Relaxed structures: Cd4SeTe3

In Cd4SeTe3, every Cd atom was replaced by Mg, Zn or Hg. Each began in the structure of Cd4SeTe3, and the atoms and the lattice relaxed within its symmetry.

Cd4SeTe3 (P3m1), relaxed in RPBE (SIESTA):
{"group": "P3m1", "cell": {"a": 4.698, "c": 15.365}, "sites": [["Cd", "1b", "1/3", "2/3", 0.5035], ["Cd", "1b", "1/3", "2/3", 0.9895], ["Cd", "1c", "2/3", "1/3", 0.2464], ["Cd", "1c", "2/3", "1/3", 0.7608], ["Se", "1b", "1/3", "2/3", 0.8109], ["Te", "1b", "1/3", "2/3", 0.313], ["Te", "1c", "2/3", "1/3", 0.056], ["Te", "1c", "2/3", "1/3", 0.57]]}

Mg4SeTe3 (P3m1), relaxed in PBEsol (VASP):
{"group": "P3m1", "cell": {"a": 4.476, "c": 14.512}, "sites": [["Mg", "1b", "1/3", "2/3", 0.5056], ["Mg", "1b", "1/3", "2/3", 0.9854], ["Mg", "1c", "2/3", "1/3", 0.2459], ["Mg", "1c", "2/3", "1/3", 0.7653], ["Se", "1b", "1/3", "2/3", 0.8087], ["Te", "1b", "1/3", "2/3", 0.313], ["Te", "1c", "2/3", "1/3", 0.0533], ["Te", "1c", "2/3", "1/3", 0.5727]]}

Mg4SeTe3 (P3m1), relaxed in RPBE (SIESTA):
{"group": "P3m1", "cell": {"a": 4.605, "c": 14.916}, "sites": [["Mg", "1b", "1/3", "2/3", 0.505], ["Mg", "1b", "1/3", "2/3", 0.9872], ["Mg", "1c", "2/3", "1/3", 0.2464], ["Mg", "1c", "2/3", "1/3", 0.7638], ["Se", "1b", "1/3", "2/3", 0.8099], ["Te", "1b", "1/3", "2/3", 0.3126], ["Te", "1c", "2/3", "1/3", 0.0539], ["Te", "1c", "2/3", "1/3", 0.5712]]}

Zn4SeTe3 (P3m1), relaxed in RPBE (SIESTA):
{"group": "P3m1", "cell": {"a": 4.414, "c": 14.448}, "sites": [["Se", "1b", "1/3", "2/3", 0.8116], ["Te", "1b", "1/3", "2/3", 0.313], ["Te", "1c", "2/3", "1/3", 0.0558], ["Te", "1c", "2/3", "1/3", 0.5701], ["Zn", "1b", "1/3", "2/3", 0.5034], ["Zn", "1b", "1/3", "2/3", 0.9886], ["Zn", "1c", "2/3", "1/3", 0.2462], ["Zn", "1c", "2/3", "1/3", 0.7613]]}

Hg4SeTe3 (P3m1), relaxed in RPBE (SIESTA):
{"group": "P3m1", "cell": {"a": 4.742, "c": 15.487}, "sites": [["Hg", "1b", "1/3", "2/3", 0.503], ["Hg", "1b", "1/3", "2/3", 0.9907], ["Hg", "1c", "2/3", "1/3", 0.2465], ["Hg", "1c", "2/3", "1/3", 0.7596], ["Se", "1b", "1/3", "2/3", 0.8113], ["Te", "1b", "1/3", "2/3", 0.3131], ["Te", "1c", "2/3", "1/3", 0.0569], ["Te", "1c", "2/3", "1/3", 0.5689]]}

Hg4SeTe3 (P3m1), held on the lattice of Cd4SeTe3, relaxed in PBEsol (VASP):
{"group": "P3m1", "cell": {"a": 4.518, "c": 14.789}, "sites": [["Hg", "1b", "1/3", "2/3", 0.5027], ["Hg", "1b", "1/3", "2/3", 0.9904], ["Hg", "1c", "2/3", "1/3", 0.246], ["Hg", "1c", "2/3", "1/3", 0.7604], ["Se", "1b", "1/3", "2/3", 0.8108], ["Te", "1b", "1/3", "2/3", 0.3132], ["Te", "1c", "2/3", "1/3", 0.0568], ["Te", "1c", "2/3", "1/3", 0.5697]]}

Hg4SeTe3 (P3m1), held on the lattice of Cd4SeTe3, relaxed in RPBE (SIESTA):
{"group": "P3m1", "cell": {"a": 4.698, "c": 15.365}, "sites": [["Hg", "1b", "1/3", "2/3", 0.5031], ["Hg", "1b", "1/3", "2/3", 0.9906], ["Hg", "1c", "2/3", "1/3", 0.2464], ["Hg", "1c", "2/3", "1/3", 0.7602], ["Se", "1b", "1/3", "2/3", 0.811], ["Te", "1b", "1/3", "2/3", 0.313], ["Te", "1c", "2/3", "1/3", 0.0567], ["Te", "1c", "2/3", "1/3", 0.5691]]}
